Relaxed structures: InAlO3

In InAlO3, every In atom was replaced by Sc, Ga, Y or Bi. Each began in the structure of InAlO3, and the atoms and the lattice relaxed within its symmetry.

BiAlO3 (R32), held on the lattice of InAlO3, relaxed in PBE (Quantum ESPRESSO):
{"group": "R32", "cell": {"a": 5.234, "c": 13.756}, "sites": [["Al", "6c", 0, 0, 0.1057], ["Bi", "6c", 0, 0, 0.3948], ["O", "9d", 0, 0.2559, 0], ["O", "9e", 0, 0.6136, 0.5]]}
